Relaxed structures: BaPtBiO6

The Pt and Bi atoms of BaPtBiO6 were arranged in different patterns on the sites that they share. All patterns used one cell of 18 atoms with 4 of these sites, and the atoms and the lattice relaxed.

BaPtBiO6 (P312), relaxed in PBEsol (VASP):
{"group": "P312", "cell": {"a": 5.462, "c": 5.665}, "sites": [["Ba", "1a", 0, 0, 0], ["Bi", "1d", "1/3", "2/3", 0.5], ["O", "6l", 0.3823, 0.0257, 0.697], ["Pt", "1f", "2/3", "1/3", 0.5]]}

BaPtBiO6 (P-31c), relaxed in PBEsol (VASP):
{"group": "P-31c", "cell": {"a": 5.466, "c": 11.313}, "sites": [["Ba", "2b", 0, 0, 0], ["Bi", "2c", "1/3", "2/3", 0.25], ["O", "12i", 0.0259, 0.3827, 0.8486], ["Pt", "2d", "1/3", "2/3", 0.75]]}

BaPtBiO6 (P-31m), relaxed in PBEsol (VASP):
{"group": "P-31m", "cell": {"a": 5.444, "c": 11.297}, "sites": [["Ba", "2e", 0, 0, 0.2383], ["Bi", "2d", "1/3", "2/3", 0.5], ["O", "6k", 0, 0.3717, 0.6075], ["O", "6k", 0, 0.383, 0.093], ["Pt", "2c", "1/3", "2/3", 0]]}
